Relaxed structures: AgCd2GaS4

Biaxial strain was applied to AgCd2GaS4 in the (001) plane. Positive strain is tensile. The atoms and the rest of the lattice relaxed, so that the only stress is the imposed one.

AgCd2GaS4 (Pmn21), -1.5% biaxial strain in the (001) plane, relaxed in r2SCAN (VASP):
{"group": "Pmn2_1", "cell": {"a": 8.053, "b": 6.824, "c": 6.724}, "sites": [["Ag", "2a", 0, 0.8427, 0.0075], ["Cd", "4b", 0.249, 0.6764, 0.5088], ["Ga", "2a", 0, 0.1772, 0.5005], ["S", "2a", 0, 0.1785, 0.8394], ["S", "2a", 0, 0.8647, 0.3833], ["S", "4b", 0.2344, 0.3246, 0.3858]]}

AgCd2GaS4 (Pmn21), -1.5% biaxial strain in the (001) plane, relaxed in PBEsol (VASP):
{"group": "Pmn2_1", "cell": {"a": 7.947, "b": 6.783, "c": 6.668}, "sites": [["Ag", "2a", 0, 0.8436, 0.0076], ["Cd", "4b", 0.2489, 0.6756, 0.5091], ["Ga", "2a", 0, 0.1765, 0.5003], ["S", "2a", 0, 0.1748, 0.8419], ["S", "2a", 0, 0.8634, 0.3795], ["S", "4b", 0.2379, 0.3246, 0.3861]]}

AgCd2GaS4 (Pmn21), -3% biaxial strain in the (001) plane, relaxed in r2SCAN (VASP):
{"group": "Pmn2_1", "cell": {"a": 7.93, "b": 6.72, "c": 6.816}, "sites": [["Ag", "2a", 0, 0.8454, 0.0149], ["Cd", "4b", 0.2485, 0.3233, 0.0124], ["Ga", "2a", 0, 0.177, 0.4996], ["S", "2a", 0, 0.1778, 0.8335], ["S", "2a", 0, 0.8623, 0.3816], ["S", "4b", 0.2363, 0.3243, 0.3827]]}

AgCd2GaS4 (Pmn21), -3% biaxial strain in the (001) plane, relaxed in PBEsol (VASP):
{"group": "Pmn2_1", "cell": {"a": 7.826, "b": 6.68, "c": 6.759}, "sites": [["Ag", "2a", 0, 0.8468, 0.0143], ["Cd", "4b", 0.249, 0.3238, 0.0129], ["Ga", "2a", 0, 0.1768, 0.4996], ["S", "2a", 0, 0.1746, 0.836], ["S", "2a", 0, 0.8615, 0.3777], ["S", "4b", 0.2397, 0.3246, 0.3831]]}

AgCd2GaS4 (Pmn21), -4.5% biaxial strain in the (001) plane, relaxed in r2SCAN (VASP):
{"group": "Pmn2_1", "cell": {"a": 7.808, "b": 6.617, "c": 6.908}, "sites": [["Ag", "2a", 0, 0.8501, 0.0222], ["Cd", "4b", 0.2458, 0.3227, 0.0163], ["Ga", "2a", 0, 0.1772, 0.4981], ["S", "2a", 0, 0.1775, 0.8271], ["S", "2a", 0, 0.8597, 0.38], ["S", "4b", 0.2387, 0.3241, 0.3799]]}

AgCd2GaS4 (Pmn21), -4.5% biaxial strain in the (001) plane, relaxed in PBEsol (VASP):
{"group": "Pmn2_1", "cell": {"a": 7.705, "b": 6.576, "c": 6.852}, "sites": [["Ag", "2a", 0, 0.8504, 0.0212], ["Cd", "4b", 0.2465, 0.3228, 0.0167], ["Ga", "2a", 0, 0.1773, 0.4985], ["S", "2a", 0, 0.1741, 0.8298], ["S", "2a", 0, 0.8595, 0.3761], ["S", "4b", 0.2419, 0.3248, 0.3803]]}

AgCd2GaS4 (Pmn21), -4.5% biaxial strain in the (001) plane, other dimensions held, relaxed in r2SCAN (VASP):
{"group": "Pmn2_1", "cell": {"a": 7.808, "b": 6.617, "c": 6.635}, "sites": [["Ag", "2a", 0, 0.8414, 0.0107], ["Cd", "4b", 0.2497, 0.3191, 0.0133], ["Ga", "2a", 0, 0.1793, 0.4992], ["S", "2a", 0, 0.1751, 0.8357], ["S", "2a", 0, 0.8645, 0.3781], ["S", "4b", 0.2375, 0.3278, 0.3847]]}

AgCd2GaS4 (Pmn21), -4.5% biaxial strain in the (001) plane, other dimensions held, relaxed in PBEsol (VASP):
{"group": "Pmn2_1", "cell": {"a": 7.705, "b": 6.576, "c": 6.579}, "sites": [["Ag", "2a", 0, 0.8453, 0.0101], ["Cd", "4b", 0.2496, 0.6801, 0.5142], ["Ga", "2a", 0, 0.1791, 0.4985], ["S", "2a", 0, 0.1741, 0.8373], ["S", "2a", 0, 0.8638, 0.3748], ["S", "4b", 0.2409, 0.3281, 0.3853]]}
